Ru5Ni2Si4 (P3m1)

Ru5Ni2Si4 was built from Co5Ni2Ge4 (P3m1; itself made from Co7Ge4 by substitution) by replacing Co by Ru, then replacing Ge by Si.

How was it computed?
The geometry is from r2SCAN (VASP, 500 eV cutoff) under symmetry constraints. Values from the machine-learned potential PET-OMat-S follow a separate relaxation.

Computing times, on virtual CPUs of a shared Intel Xeon server
Method | k-points | One run
r2SCAN (VASP) | 10×10×3 | not given
r2SCAN (GPAW) | 10×10×3 | 18 min on 8 CPUs
PET-OMat-S | n/a | under 1 s on 1 CPU
PBEsol+DMFT (w2dynamics) | 10×10×4 | not given
One run is the wall time to compute the 11-atom cell from scratch, at fixed geometry with those k-points, plus any analysis of its bands, orbitals and charges, which differs between methods. DMFT's k-points and times are for primitive cells, which can have fewer atoms, and one run covers its bands and all the iterations of its loop.

The properties listed below are for a state with no moment on Ni. The density of states is a broadened average over interpolated bands, and can be 20% or more from the value at the Fermi level itself.

Where are the atoms?
The crystal is trigonal (P3m1). Its primitive cell in POSCAR format:
Ru5Ni2Si4
1.0
3.9988 0 0
-1.9994 3.463 0
0 0 10.358
Ru Ni Si
5 2 4
Direct
0 0 0.8895
0 0 0.129
0 0 0.6188
0.6667 0.3333 0.4591
0.3333 0.6667 0.7812
0 0 0.3662
0.3333 0.6667 0.2763
0.6667 0.3333 0.7161
0.6667 0.3333 0.2243
0.3333 0.6667 0.0177
0.3333 0.6667 0.5218

What is known of its stability?
At 0 K, PET-OMat-S finds no imaginary vibration in a supercell of 44 atoms.

What does the calculation predict?
Formation energy (eV/atom): r2SCAN gives −0.323, PET-OMat-S gives −0.310
Volume per atom (Å³): r2SCAN gives 13.04, PET-OMat-S gives 13.28
Bulk modulus (GPa): PET-OMat-S gives 221
Density of states within 0.4 eV of E_F (states/eV per atom): r2SCAN gives 0.63

It has no band gap in r2SCAN, and the states at the Fermi level are mainly Ru d and Ni d. Dynamical mean-field theory (PBEsol+DMFT in w2dynamics; U = 8.5 eV and J = 0.93 eV on Ni d; U = 4.7 eV and J = 0.62 eV on Ru d) describes the paramagnet at 600 K. Such results depend on U and J. The paramagnet is a Fermi liquid. It has a mass enhancement of 1.3 and no large unscreened d moment.